Computed properties of Ti2Cu3 (Cmcm)

The starting structure is a calculated one from the Alexandria database (agm002190525).

VASP relaxed the cell in r2SCAN, with PBE PAW potentials (Ti_sv, Cu), a 500 eV cutoff, Gaussian smearing of 0.1 eV. A copy was also relaxed with PBEsol (GPAW) and the machine-learned potential MACE-MPA-0.

Computing times, on virtual CPUs of a shared Intel Xeon server
Method | k-points | One run
r2SCAN (VASP) | 7×7×7 | not given
r2SCAN (GPAW) | 7×7×7 | 7 min on 8 CPUs
PBEsol (GPAW) | 7×7×7 | 2.8 min on 8 CPUs
mBEEF (VASP) | 7×7×7 | not given
MACE-MPA-0 | n/a | under 1 s on 1 CPU
PBEsol+DMFT (w2dynamics) | 8×8×8 | not given
One run is the wall time to compute the 10-atom cell from scratch, at fixed geometry with those k-points, plus any analysis of its bands, orbitals and charges, which differs between methods. DMFT's k-points and times are for primitive cells, which can have fewer atoms, and one run covers its bands and all the iterations of its loop.

r2SCAN tends to overstate a metal's moments. The density of states is a broadened average over interpolated bands, and can be 20% or more from the value at the Fermi level itself. The spins were started parallel, and another order may lie lower. The k-mesh alone can make changes of about 3% in the density of states, so its trend here is hardly resolved.

Property | Method and value
Formation energy (eV/atom) | r2SCAN gives −0.108, PBEsol gives −0.101, MACE-MPA-0 gives −0.068
Spin moment per atom (μB) | r2SCAN gives 0.29, PBEsol gives 0.19
Volume per atom (Å³) | r2SCAN gives 13.61, PBEsol gives 13.36, MACE-MPA-0 gives 13.98
Bulk modulus (GPa) | MACE-MPA-0 gives 123
Density of states at E_F (states/eV per atom) | r2SCAN gives 0.52, PBEsol gives 0.73

It has no band gap in r2SCAN, and the states at the Fermi level are mainly Ti d. Dynamical mean-field theory (PBEsol+DMFT in w2dynamics; U = 3.7 eV and J = 0.57 eV on Ti d) describes the paramagnet at 600 K. Such results depend on U and J. The paramagnet is a Fermi liquid. It has a mass enhancement of 1.4 and no large unscreened d moment.

At 0 K, MACE-MPA-0 finds no imaginary vibration in a supercell of 20 atoms.

The crystal is orthorhombic (Cmcm). Its primitive cell in POSCAR format:
Ti2Cu3
1.0
0 6.8804 -2.2744
0 6.8804 2.2744
4.3502 0 0
Ti Cu
4 6
Direct
0.8985 0.309 0.25
0.1015 0.691 0.75
0.309 0.8985 0.75
0.691 0.1015 0.25
0.3196 0.6804 0.25
0.6804 0.3196 0.75
0.52 0.892 0.25
0.48 0.108 0.75
0.892 0.52 0.75
0.108 0.48 0.25